Relaxed structures: TaNbSn

In TaNbSn, every Sn atom was replaced by Al, Ge or In. Each began in the structure of TaNbSn, and the atoms and the lattice relaxed within its symmetry.

TaNbSn (I4mm), relaxed in SOGGA (VASP):
{"group": "I4mm", "cell": {"a": 3.505, "c": 9.045}, "sites": [["Nb", "2a", 0, 0, 0.6518], ["Sn", "2a", 0, 0, 0.3254], ["Ta", "2a", 0, 0, 0.0001]]}

TaNbSn (I4mm), relaxed in rVV10 (VASP):
{"group": "I4mm", "cell": {"a": 3.58, "c": 9.223}, "sites": [["Nb", "2a", 0, 0, 0.6518], ["Sn", "2a", 0, 0, 0.3254], ["Ta", "2a", 0, 0, 0]]}

TaNbAl (I4mm), relaxed in PBEsol (our DFT code):
{"group": "I4mm", "cell": {"a": 3.419, "c": 8.741}, "sites": [["Al", "2a", 0, 0, 0.3255], ["Nb", "2a", 0, 0, 0.6584], ["Ta", "2a", 0, 0, 0.9933]]}

TaNbAl (I4mm), relaxed in SOGGA (VASP):
{"group": "I4mm", "cell": {"a": 3.408, "c": 8.75}, "sites": [["Al", "2a", 0, 0, 0.3254], ["Nb", "2a", 0, 0, 0.6584], ["Ta", "2a", 0, 0, 0.9934]]}

TaNbAl (I4mm), relaxed in rVV10 (VASP):
{"group": "I4mm", "cell": {"a": 3.462, "c": 8.894}, "sites": [["Al", "2a", 0, 0, 0.3254], ["Nb", "2a", 0, 0, 0.6596], ["Ta", "2a", 0, 0, 0.9923]]}

TaNbAl (I4mm), relaxed in r2SCAN+SOC (our DFT code):
{"group": "I4mm", "cell": {"a": 3.427, "c": 8.866}, "sites": [["Al", "2a", 0, 0, 0.3257], ["Nb", "2a", 0, 0, 0.658], ["Ta", "2a", 0, 0, 0.9935]]}

TaNbGe (I4mm), relaxed in PBEsol (our DFT code):
{"group": "I4mm", "cell": {"a": 3.403, "c": 8.66}, "sites": [["Ge", "2a", 0, 0, 0.3256], ["Nb", "2a", 0, 0, 0.6598], ["Ta", "2a", 0, 0, 0.9917]]}

TaNbGe (I4mm), relaxed in SOGGA (VASP):
{"group": "I4mm", "cell": {"a": 3.392, "c": 8.65}, "sites": [["Ge", "2a", 0, 0, 0.3255], ["Nb", "2a", 0, 0, 0.66], ["Ta", "2a", 0, 0, 0.9917]]}

TaNbGe (I4mm), relaxed in rVV10 (VASP):
{"group": "I4mm", "cell": {"a": 3.463, "c": 8.826}, "sites": [["Ge", "2a", 0, 0, 0.3255], ["Nb", "2a", 0, 0, 0.6602], ["Ta", "2a", 0, 0, 0.9915]]}

TaNbGe (I4mm), relaxed in r2SCAN+SOC (our DFT code):
{"group": "I4mm", "cell": {"a": 3.429, "c": 8.692}, "sites": [["Ge", "2a", 0, 0, 0.3259], ["Nb", "2a", 0, 0, 0.6605], ["Ta", "2a", 0, 0, 0.9908]]}

TaNbIn (I4mm), relaxed in SOGGA (VASP):
{"group": "I4mm", "cell": {"a": 3.463, "c": 9.329}, "sites": [["In", "2a", 0, 0, 0.3255], ["Nb", "2a", 0, 0, 0.6469], ["Ta", "2a", 0, 0, 0.0049]]}

TaNbIn (I4mm), relaxed in rVV10 (VASP):
{"group": "I4mm", "cell": {"a": 3.534, "c": 9.541}, "sites": [["In", "2a", 0, 0, 0.3254], ["Nb", "2a", 0, 0, 0.6463], ["Ta", "2a", 0, 0, 0.0055]]}

TaNbIn (I4mm), relaxed in r2SCAN+SOC (our DFT code):
{"group": "I4mm", "cell": {"a": 3.493, "c": 9.448}, "sites": [["In", "2a", 0, 0, 0.3257], ["Nb", "2a", 0, 0, 0.6459], ["Ta", "2a", 0, 0, 0.0057]]}

TaNbGe (I4mm), held on the lattice of TaNbSn, relaxed in r2SCAN (our DFT code):
{"group": "I4mm", "cell": {"a": 3.546, "c": 9.092}, "sites": [["Ge", "2a", 0, 0, 0.3264], ["Nb", "2a", 0, 0, 0.6596], ["Ta", "2a", 0, 0, 0.9912]]}

TaNbGe (I4mm), held on the lattice of TaNbSn, relaxed in PBEsol (our DFT code):
{"group": "I4mm", "cell": {"a": 3.516, "c": 9.062}, "sites": [["Ge", "2a", 0, 0, 0.3259], ["Nb", "2a", 0, 0, 0.6588], ["Ta", "2a", 0, 0, 0.9926]]}

TaNbGe (I4mm), held on the lattice of TaNbSn, relaxed in SOGGA (VASP):
{"group": "I4mm", "cell": {"a": 3.505, "c": 9.043}, "sites": [["Ge", "2a", 0, 0, 0.3256], ["Nb", "2a", 0, 0, 0.6591], ["Ta", "2a", 0, 0, 0.9924]]}

TaNbGe (I4mm), held on the lattice of TaNbSn, relaxed in rVV10 (VASP):
{"group": "I4mm", "cell": {"a": 3.58, "c": 9.222}, "sites": [["Ge", "2a", 0, 0, 0.3257], ["Nb", "2a", 0, 0, 0.6587], ["Ta", "2a", 0, 0, 0.9928]]}

TaNbGe (I4mm), held on the lattice of TaNbSn, relaxed in r2SCAN+SOC (our DFT code):
{"group": "I4mm", "cell": {"a": 3.546, "c": 9.085}, "sites": [["Ge", "2a", 0, 0, 0.3263], ["Nb", "2a", 0, 0, 0.6597], ["Ta", "2a", 0, 0, 0.9912]]}
